Relaxed structures: BaGdAuSe3

One point defect at a time was put into BaGdAuSe3: Se vacancy (next to 2 Au, 2 Ba and 2 Gd); Au vacancy. The perfect cell has 36 atoms. Its lattice was held, and the atoms relaxed.

BaGdAuSe3 (Cmcm), spin-polarized, relaxed in PBEsol:
{"group": "Cmcm", "cell": {"a": 4.201, "b": 13.989, "c": 10.612}, "sites": [["Au", "4c", 0, 0.4671, 0.75], ["Ba", "4c", 0, 0.2475, 0.25], ["Gd", "4a", 0, 0, 0], ["Se", "4c", 0, 0.0805, 0.75], ["Se", "8f", 0, 0.3602, 0.5518]]}

BaGdAuSe3 (Cmcm), spin-polarized, relaxed in r2SCAN:
{"group": "Cmcm", "cell": {"a": 4.26, "b": 14.235, "c": 10.792}, "sites": [["Au", "4c", 0, 0.4652, 0.75], ["Ba", "4c", 0, 0.2481, 0.25], ["Gd", "4a", 0, 0, 0], ["Se", "4c", 0, 0.0791, 0.75], ["Se", "8f", 0, 0.3622, 0.5518]]}

A neutral Se vacancy (next to 2 Au, 2 Ba and 2 Gd) in BaGdAuSe3 (Cmcm), 36-atom cell, spin-polarized, relaxed in PBEsol:
{"group": "Amm2", "cell": {"a": 10.612, "b": 12.603, "c": 13.989}, "sites": [["Au", "2a", 0, 0, 0.8623], ["Au", "2b", 0.5, 0, 0.8012], ["Au", "4d", 0, 0.1076, 0.3403], ["Au", "4e", 0.5, 0.1662, 0.3009], ["Ba", "2a", 0, 0, 0.5862], ["Ba", "2b", 0.5, 0, 0.0863], ["Ba", "4d", 0, 0.1659, 0.0817], ["Ba", "4e", 0.5, 0.1673, 0.5867], ["Gd", "4c", 0.2555, 0, 0.3381], ["Gd", "8f", 0.2505, 0.1677, 0.8354], ["Se", "2b", 0.5, 0, 0.4175], ["Se", "4c", 0.1965, 0, 0.9744], ["Se", "4c", 0.301, 0, 0.6954], ["Se", "4d", 0, 0.1798, 0.7615], ["Se", "4e", 0.5, 0.1671, 0.9147], ["Se", "8f", 0.1894, 0.1684, 0.4706], ["Se", "8f", 0.3006, 0.1643, 0.1955]]}

A neutral Se vacancy (next to 2 Au, 2 Ba and 2 Gd) in BaGdAuSe3 (Cmcm), 36-atom cell, spin-polarized, relaxed in r2SCAN:
{"group": "Amm2", "cell": {"a": 10.792, "b": 12.78, "c": 14.235}, "sites": [["Au", "2a", 0, 0, 0.8644], ["Au", "2b", 0.5, 0, 0.7988], ["Au", "4d", 0, 0.1049, 0.3345], ["Au", "4e", 0.5, 0.1666, 0.2989], ["Ba", "2a", 0, 0, 0.5861], ["Ba", "2b", 0.5, 0, 0.0863], ["Ba", "4d", 0, 0.1669, 0.0815], ["Ba", "4e", 0.5, 0.1675, 0.5868], ["Gd", "4c", 0.256, 0, 0.3398], ["Gd", "8f", 0.2504, 0.168, 0.8362], ["Se", "2b", 0.5, 0, 0.4173], ["Se", "4c", 0.1961, 0, 0.9732], ["Se", "4c", 0.3003, 0, 0.6981], ["Se", "4d", 0, 0.1795, 0.7626], ["Se", "4e", 0.5, 0.167, 0.9139], ["Se", "8f", 0.1894, 0.1683, 0.4695], ["Se", "8f", 0.3004, 0.1639, 0.1982]]}

A neutral Au vacancy in BaGdAuSe3 (Cmcm), 36-atom cell, spin-polarized, relaxed in PBEsol:
{"group": "Amm2", "cell": {"a": 10.612, "b": 12.603, "c": 13.989}, "sites": [["Au", "2b", 0.5, 0, 0.8009], ["Au", "4d", 0, 0.174, 0.3641], ["Au", "4e", 0.5, 0.1652, 0.3004], ["Ba", "2a", 0, 0, 0.5809], ["Ba", "2b", 0.5, 0, 0.0812], ["Ba", "4d", 0, 0.1659, 0.0821], ["Ba", "4e", 0.5, 0.1675, 0.5865], ["Gd", "4c", 0.2505, 0, 0.3324], ["Gd", "8f", 0.2472, 0.165, 0.8353], ["Se", "2a", 0, 0, 0.2561], ["Se", "2b", 0.5, 0, 0.4138], ["Se", "4c", 0.1935, 0, 0.9689], ["Se", "4c", 0.3024, 0, 0.6941], ["Se", "4d", 0, 0.1608, 0.756], ["Se", "4e", 0.5, 0.1675, 0.9118], ["Se", "8f", 0.1977, 0.1649, 0.4729], ["Se", "8f", 0.3022, 0.1674, 0.1938]]}

A neutral Au vacancy in BaGdAuSe3 (Cmcm), 36-atom cell, spin-polarized, relaxed in r2SCAN:
{"group": "Amm2", "cell": {"a": 10.792, "b": 12.78, "c": 14.235}, "sites": [["Au", "2b", 0.5, 0, 0.8011], ["Au", "4d", 0, 0.1778, 0.3664], ["Au", "4e", 0.5, 0.1618, 0.299], ["Ba", "2a", 0, 0, 0.5811], ["Ba", "2b", 0.5, 0, 0.0797], ["Ba", "4d", 0, 0.1648, 0.0822], ["Ba", "4e", 0.5, 0.1679, 0.5872], ["Gd", "4c", 0.2503, 0, 0.3322], ["Gd", "8f", 0.2457, 0.1643, 0.8355], ["Se", "2a", 0, 0, 0.2584], ["Se", "2b", 0.5, 0, 0.4139], ["Se", "4c", 0.1935, 0, 0.9676], ["Se", "4c", 0.3034, 0, 0.6959], ["Se", "4d", 0, 0.1624, 0.7549], ["Se", "4e", 0.5, 0.1686, 0.9097], ["Se", "8f", 0.1976, 0.1648, 0.471], ["Se", "8f", 0.3027, 0.1674, 0.1958]]}
